Relaxed structures: Zn2AsI

In Zn2AsI, every Zn atom was replaced by Cd or Hg. Each began in the structure of Zn2AsI, and the atoms and the lattice relaxed within its symmetry.

Zn2AsI (R3m), relaxed in PBE+D3(BJ) (VASP):
{"group": "R3m", "cell": {"a": 4.177, "c": 21.393}, "sites": [["As", "3a", 0, 0, 0.3834], ["I", "3a", 0, 0, 0.8735], ["Zn", "3a", 0, 0, 0.2733], ["Zn", "3a", 0, 0, 0.7198]]}

Hg2AsI (R3m), unstable to distortion according to a learned potential, relaxed in PBE+D3(BJ) (VASP):
{"group": "R3m", "cell": {"a": 4.533, "c": 22.916}, "sites": [["As", "3a", 0, 0, 0.6154], ["Hg", "3a", 0, 0, 0.2778], ["Hg", "3a", 0, 0, 0.7267], ["I", "3a", 0, 0, 0.1301]]}
